Crystal record: Cd7MgSeTe7 (R3m)

This crystal was modelled from Cd7ZnSeTe7 (R3m; itself made from CdTe by substitution) by replacing Zn by Mg.

How was it computed?
r2SCAN: meta-GGA DFT (VASP), gave the structure
HSE06: hybrid DFT (VASP), at the r2SCAN geometry
PBEsol: plane-wave DFT (VASP), relaxed for itself

Computing times, on virtual CPUs of a shared Intel Xeon server
Method | k-points | One run
r2SCAN (VASP) | 7×7×7 | 9.4 min on 16 CPUs
PBEsol (VASP) | 7×7×7 | 2.7 min on 12 CPUs
HSE06 (VASP) | 4×4×4 | 77 min on 16 CPUs
One run is the wall time to compute the 16-atom cell from scratch, at fixed geometry with those k-points, plus any analysis of its bands, orbitals and charges, which differs between methods. Semilocal runs correct the energies, forces and stresses of HSE06 (VASP) for a coarse k-mesh, and a single run's time leaves them out.

Spin-orbit coupling is left out of the properties listed below, though the crystal holds Te. The HSE06 k-mesh is coarse, which can put its gap about 0.05 eV off.

Where are the atoms?
The crystal is trigonal (R3m). Its primitive cell in POSCAR format:
Cd7MgSeTe7
1.0
-2.297 3.9785 0
-2.297 -3.9785 0
2.297 -1.3262 29.9707
Mg Se Cd Te
1 1 7 7
Direct
0.0026 0.5013 0.5038
0.8125 0.9063 0.7188
0.9982 0.9991 0.9974
0.7498 0.3749 0.1247
0.5013 0.7507 0.252
0.253 0.1265 0.3794
0.7533 0.8767 0.63
0.4951 0.2475 0.7426
0.2467 0.6234 0.8701
0.0613 0.0307 0.092
0.8129 0.4064 0.2193
0.5644 0.7822 0.3466
0.3161 0.1581 0.4742
0.0647 0.5324 0.5971
0.5583 0.2792 0.8375
0.3098 0.6549 0.9647

What does the calculation predict?
Property | Method and value
Band gap (eV) | r2SCAN gives 0.98, HSE06 gives 1.36, PBEsol gives 0.51
Formation energy (eV/atom) | r2SCAN gives −0.642, PBEsol gives −0.449
Volume per atom (Å³) | r2SCAN gives 34.24, PBEsol gives 33.34
Harmonic-mean electron mass (m_e) | r2SCAN gives 0.122, PBEsol gives 0.070

In r2SCAN the gap is direct; the valence edge is mainly Te p.

What is known of its stability?
At 0 K, the machine-learned potential SevenNet-0 finds no imaginary vibration in a supercell of 64 atoms.